Relaxed structures: U2N3I3

In U2N3I3, every U atom was replaced by W or Re. Each began in the structure of U2N3I3, and the atoms and the lattice relaxed within its symmetry.

U2N3I3 (Pm), spin-polarized, unstable to distortion according to a learned potential, relaxed in r2SCAN+rVV10:
{"group": "Pm", "cell": {"a": 6.155, "b": 3.667, "c": 8.264, "beta": 100.65}, "sites": [["I", "1a", 0.3483, 0, 0.2005], ["I", "1a", 0.429, 0, 0.6453], ["I", "1b", 0.9008, 0.5, 0.4823], ["N", "1a", 0.983, 0, 0.8322], ["N", "1b", 0.5249, 0.5, 0.9499], ["N", "1b", 0.9273, 0.5, 0.0318], ["U", "1a", 0.7259, 0, 0.9866], ["U", "1b", 0.1609, 0.5, 0.8714]]}

W2N3I3 (Pm), unstable to distortion according to a learned potential, relaxed in r2SCAN+rVV10:
{"group": "Pm", "cell": {"a": 4.908, "b": 3.122, "c": 12.462, "beta": 92.84}, "sites": [["I", "1a", 0.4322, 0, 0.323], ["I", "1a", 0.4345, 0, 0.8076], ["I", "1b", 0.9357, 0.5, 0.5683], ["N", "1a", 0.9347, 0, 0.1597], ["N", "1b", 0.4679, 0.5, 0.0581], ["N", "1b", 0.9277, 0.5, 0.9606], ["W", "1a", 0.7392, 0, 0.0085], ["W", "1b", 0.1281, 0.5, 0.1142]]}

W2N3I3 (Pm), held on the lattice of U2N3I3, relaxed in rVV10:
{"group": "Pm", "cell": {"a": 6.224, "b": 3.718, "c": 8.336, "beta": 100.64}, "sites": [["I", "1a", 0.5237, 0, 0.6327], ["I", "1a", 0.5494, 0, 0.2356], ["I", "1b", 0.0114, 0.5, 0.5338], ["N", "1a", 0.9897, 0, 0.8898], ["N", "1b", 0.3681, 0.5, 0.9176], ["N", "1b", 0.8017, 0.5, 0.9857], ["W", "1a", 0.6767, 0, 0.9461], ["W", "1b", 0.0794, 0.5, 0.8586]]}

W2N3I3 (Pm), held on the lattice of U2N3I3, relaxed in r2SCAN+rVV10:
{"group": "Pm", "cell": {"a": 6.155, "b": 3.668, "c": 8.26, "beta": 100.69}, "sites": [["I", "1a", 0.5245, 0, 0.6336], ["I", "1a", 0.5524, 0, 0.2339], ["I", "1b", 0.0112, 0.5, 0.5362], ["N", "1a", 0.989, 0, 0.8917], ["N", "1b", 0.3668, 0.5, 0.9168], ["N", "1b", 0.8012, 0.5, 0.9844], ["W", "1a", 0.6763, 0, 0.945], ["W", "1b", 0.0785, 0.5, 0.8584]]}
